Relaxed structures: LaIn3

In LaIn3, every La atom was replaced by Mg, Sc, Y or Lu. Each began in the structure of LaIn3, and the atoms and the lattice relaxed within its symmetry.

LuIn3 (Pm-3m), held on the lattice of LaIn3, relaxed in PBEsol (VASP):
{"group": "Pm-3m", "cell": {"a": 4.705}, "sites": [["In", "3c", 0, 0.5, 0.5], ["Lu", "1a", 0, 0, 0]]}
